Relaxed structures: Al2Si2O7

In Al2Si2O7, every Al atom was replaced by Ga, Y or In. Each began in the structure of Al2Si2O7, and the atoms and the lattice relaxed within its symmetry.

Al2Si2O7 (C2/c), relaxed in PBEsol (VASP):
{"group": "C2/c", "cell": {"a": 6.929, "b": 7.682, "c": 9.426, "beta": 111.49}, "sites": [["Al", "8f", 0.1758, 0.4259, 0.4783], ["O", "4e", 0, 0.1815, 0.75], ["O", "8f", 0.1078, 0.411, 0.1056], ["O", "8f", 0.2122, 0.0786, 0.1055], ["O", "8f", 0.2181, 0.2317, 0.3663], ["Si", "8f", 0.2391, 0.2469, 0.7953]]}

Ga2Si2O7 (C2/c), held on the lattice of Al2Si2O7, relaxed in PBEsol (VASP):
{"group": "C2/c", "cell": {"a": 6.929, "b": 7.682, "c": 9.426, "beta": 111.49}, "sites": [["Ga", "8f", 0.1842, 0.4313, 0.4778], ["O", "4e", 0, 0.1988, 0.75], ["O", "8f", 0.1121, 0.4201, 0.118], ["O", "8f", 0.1812, 0.0886, 0.0926], ["O", "8f", 0.2106, 0.2303, 0.362], ["Si", "8f", 0.2436, 0.2476, 0.7963]]}
